Relaxed structures: SnGa4Se7

A uniaxial stress strained SnGa4Se7 along [001]. Positive strain is tensile. The atoms and the rest of the lattice relaxed, so that the only stress is the imposed one.

SnGa4Se7 (Pc), relaxed in r2SCAN (VASP):
{"group": "Pc", "cell": {"a": 7.646, "b": 6.745, "c": 13.152, "beta": 106.47}, "sites": [["Ga", "2a", 0.1118, 0.0592, 0.0614], ["Ga", "2a", 0.3593, 0.4253, 0.568], ["Ga", "2a", 0.4802, 0.2465, 0.3027], ["Ga", "2a", 0.6134, 0.0714, 0.0637], ["Se", "2a", 0.0672, 0.2735, 0.4955], ["Se", "2a", 0.2018, 0.0556, 0.254], ["Se", "2a", 0.3237, 0.2434, 0.9859], ["Se", "2a", 0.4792, 0.4174, 0.7542], ["Se", "2a", 0.5936, 0.2669, 0.4981], ["Se", "2a", 0.7151, 0.0517, 0.2561], ["Se", "2a", 0.8417, 0.2625, 0.0164], ["Sn", "2a", 0.9572, 0.3587, 0.2555]]}

SnGa4Se7 (Pc), -1% uniaxial strain along [001], relaxed in r2SCAN (VASP):
{"group": "Pc", "cell": {"a": 7.648, "b": 6.759, "c": 13.018, "beta": 106.05}, "sites": [["Ga", "2a", 0.112, 0.06, 0.0609], ["Ga", "2a", 0.3588, 0.4246, 0.5681], ["Ga", "2a", 0.4796, 0.2469, 0.3028], ["Ga", "2a", 0.6135, 0.0734, 0.0628], ["Se", "2a", 0.067, 0.2736, 0.4967], ["Se", "2a", 0.2011, 0.0577, 0.2548], ["Se", "2a", 0.3246, 0.2446, 0.985], ["Se", "2a", 0.4793, 0.4173, 0.7552], ["Se", "2a", 0.5942, 0.2657, 0.4988], ["Se", "2a", 0.715, 0.0529, 0.2563], ["Se", "2a", 0.8426, 0.2628, 0.0145], ["Sn", "2a", 0.9563, 0.3603, 0.2558]]}

SnGa4Se7 (Pc), -1% uniaxial strain along [001], relaxed in PBEsol (VASP):
{"group": "Pc", "cell": {"a": 7.567, "b": 6.678, "c": 12.892, "beta": 106.51}, "sites": [["Ga", "2a", 0.1093, 0.0633, 0.0609], ["Ga", "2a", 0.3593, 0.4233, 0.5678], ["Ga", "2a", 0.4807, 0.247, 0.3026], ["Ga", "2a", 0.6118, 0.0736, 0.0625], ["Se", "2a", 0.0606, 0.276, 0.4972], ["Se", "2a", 0.1983, 0.0593, 0.2569], ["Se", "2a", 0.3197, 0.2452, 0.9803], ["Se", "2a", 0.4987, 0.4133, 0.7566], ["Se", "2a", 0.6006, 0.2693, 0.4999], ["Se", "2a", 0.7184, 0.0471, 0.2582], ["Se", "2a", 0.8385, 0.2727, 0.0136], ["Sn", "2a", 0.9483, 0.3686, 0.2552]]}

SnGa4Se7 (Pc), -0.5% uniaxial strain along [001], relaxed in r2SCAN (VASP):
{"group": "Pc", "cell": {"a": 7.647, "b": 6.752, "c": 13.084, "beta": 106.25}, "sites": [["Ga", "2a", 0.1118, 0.0595, 0.0611], ["Ga", "2a", 0.3591, 0.4251, 0.568], ["Ga", "2a", 0.4799, 0.2466, 0.3027], ["Ga", "2a", 0.6134, 0.0723, 0.0634], ["Se", "2a", 0.0671, 0.2737, 0.4961], ["Se", "2a", 0.2014, 0.0567, 0.2544], ["Se", "2a", 0.3242, 0.2439, 0.9854], ["Se", "2a", 0.4794, 0.4175, 0.7546], ["Se", "2a", 0.5939, 0.2663, 0.4985], ["Se", "2a", 0.7152, 0.0522, 0.2563], ["Se", "2a", 0.8421, 0.2625, 0.0154], ["Sn", "2a", 0.9567, 0.3595, 0.2557]]}

SnGa4Se7 (Pc), -0.5% uniaxial strain along [001], relaxed in PBEsol (VASP):
{"group": "Pc", "cell": {"a": 7.566, "b": 6.671, "c": 12.957, "beta": 106.75}, "sites": [["Ga", "2a", 0.1089, 0.0628, 0.0612], ["Ga", "2a", 0.3595, 0.4238, 0.5677], ["Ga", "2a", 0.4812, 0.2466, 0.3026], ["Ga", "2a", 0.6117, 0.0728, 0.063], ["Se", "2a", 0.0606, 0.276, 0.4964], ["Se", "2a", 0.1989, 0.0579, 0.2565], ["Se", "2a", 0.319, 0.2445, 0.9807], ["Se", "2a", 0.4983, 0.4134, 0.756], ["Se", "2a", 0.6004, 0.2698, 0.4997], ["Se", "2a", 0.7186, 0.0465, 0.2581], ["Se", "2a", 0.8379, 0.2726, 0.0145], ["Sn", "2a", 0.9492, 0.3676, 0.2553]]}

SnGa4Se7 (Pc), +0.5% uniaxial strain along [001], relaxed in r2SCAN (VASP):
{"group": "Pc", "cell": {"a": 7.646, "b": 6.739, "c": 13.215, "beta": 106.65}, "sites": [["Ga", "2a", 0.1118, 0.0591, 0.0618], ["Ga", "2a", 0.3595, 0.4254, 0.568], ["Ga", "2a", 0.4804, 0.246, 0.3026], ["Ga", "2a", 0.6133, 0.0706, 0.064], ["Se", "2a", 0.0672, 0.2732, 0.4951], ["Se", "2a", 0.2021, 0.0545, 0.2538], ["Se", "2a", 0.3233, 0.2429, 0.9863], ["Se", "2a", 0.4792, 0.4177, 0.7536], ["Se", "2a", 0.5934, 0.2673, 0.4977], ["Se", "2a", 0.7151, 0.051, 0.2559], ["Se", "2a", 0.8415, 0.2627, 0.0174], ["Sn", "2a", 0.9575, 0.3578, 0.2555]]}

SnGa4Se7 (Pc), +0.5% uniaxial strain along [001], relaxed in PBEsol (VASP):
{"group": "Pc", "cell": {"a": 7.565, "b": 6.658, "c": 13.087, "beta": 107.21}, "sites": [["Ga", "2a", 0.3886, 0.0716, 0.9362], ["Ga", "2a", 0.5179, 0.2463, 0.6974], ["Ga", "2a", 0.6401, 0.4241, 0.4325], ["Ga", "2a", 0.8916, 0.0624, 0.9384], ["Se", "2a", 0.1631, 0.2728, 0.9838], ["Se", "2a", 0.2813, 0.0455, 0.7421], ["Se", "2a", 0.4002, 0.2706, 0.5008], ["Se", "2a", 0.5021, 0.4134, 0.245], ["Se", "2a", 0.6823, 0.2434, 0.0184], ["Se", "2a", 0.8001, 0.0552, 0.7443], ["Se", "2a", 0.9396, 0.2756, 0.505], ["Sn", "2a", 0.049, 0.3656, 0.7444]]}

SnGa4Se7 (Pc), +1% uniaxial strain along [001], relaxed in r2SCAN (VASP):
{"group": "Pc", "cell": {"a": 7.645, "b": 6.733, "c": 13.281, "beta": 106.84}, "sites": [["Ga", "2a", 0.3869, 0.0695, 0.9358], ["Ga", "2a", 0.5193, 0.2458, 0.6976], ["Ga", "2a", 0.6404, 0.4257, 0.4322], ["Ga", "2a", 0.8881, 0.0586, 0.9376], ["Se", "2a", 0.1587, 0.2626, 0.9816], ["Se", "2a", 0.2849, 0.0502, 0.7443], ["Se", "2a", 0.4069, 0.2679, 0.5027], ["Se", "2a", 0.5207, 0.4179, 0.247], ["Se", "2a", 0.6772, 0.2422, 0.0132], ["Se", "2a", 0.7975, 0.0534, 0.7464], ["Se", "2a", 0.9328, 0.2731, 0.5053], ["Sn", "2a", 0.0424, 0.3569, 0.7448]]}

SnGa4Se7 (Pc), +1% uniaxial strain along [001], relaxed in PBEsol (VASP):
{"group": "Pc", "cell": {"a": 7.564, "b": 6.653, "c": 13.152, "beta": 107.45}, "sites": [["Ga", "2a", 0.3888, 0.0707, 0.9358], ["Ga", "2a", 0.5174, 0.2457, 0.6975], ["Ga", "2a", 0.6398, 0.4246, 0.4327], ["Ga", "2a", 0.8921, 0.062, 0.938], ["Se", "2a", 0.1637, 0.2727, 0.9829], ["Se", "2a", 0.2811, 0.0445, 0.7422], ["Se", "2a", 0.4004, 0.271, 0.5012], ["Se", "2a", 0.5018, 0.4139, 0.2456], ["Se", "2a", 0.6832, 0.2426, 0.0179], ["Se", "2a", 0.7995, 0.0537, 0.7446], ["Se", "2a", 0.9397, 0.2756, 0.5056], ["Sn", "2a", 0.0483, 0.3644, 0.7442]]}

SnGa4Se7 (Pc), +1% uniaxial strain along [001], other dimensions held, relaxed in r2SCAN (VASP):
{"group": "Pc", "cell": {"a": 7.651, "b": 6.745, "c": 13.281, "beta": 106.59}, "sites": [["Ga", "2a", 0.1118, 0.0591, 0.0625], ["Ga", "2a", 0.3597, 0.4254, 0.5677], ["Ga", "2a", 0.4804, 0.2455, 0.3021], ["Ga", "2a", 0.613, 0.0697, 0.0644], ["Se", "2a", 0.0678, 0.2725, 0.4953], ["Se", "2a", 0.2024, 0.0537, 0.2535], ["Se", "2a", 0.3235, 0.2424, 0.9871], ["Se", "2a", 0.4798, 0.4187, 0.7527], ["Se", "2a", 0.5926, 0.2671, 0.4968], ["Se", "2a", 0.7145, 0.0496, 0.2556], ["Se", "2a", 0.8416, 0.2625, 0.0187], ["Sn", "2a", 0.9572, 0.3559, 0.2555]]}

SnGa4Se7 (Pc), +1% uniaxial strain along [001], other dimensions held, relaxed in PBEsol (VASP):
{"group": "Pc", "cell": {"a": 7.572, "b": 6.664, "c": 13.152, "beta": 107.13}, "sites": [["Ga", "2a", 0.3884, 0.0707, 0.9359], ["Ga", "2a", 0.5183, 0.2455, 0.6977], ["Ga", "2a", 0.64, 0.4247, 0.4327], ["Ga", "2a", 0.8911, 0.0616, 0.9377], ["Se", "2a", 0.1623, 0.2721, 0.9826], ["Se", "2a", 0.2822, 0.0442, 0.7426], ["Se", "2a", 0.401, 0.2706, 0.5017], ["Se", "2a", 0.5031, 0.4146, 0.2459], ["Se", "2a", 0.6818, 0.2425, 0.0175], ["Se", "2a", 0.7998, 0.0537, 0.7446], ["Se", "2a", 0.9389, 0.2754, 0.5052], ["Sn", "2a", 0.0488, 0.3631, 0.7443]]}
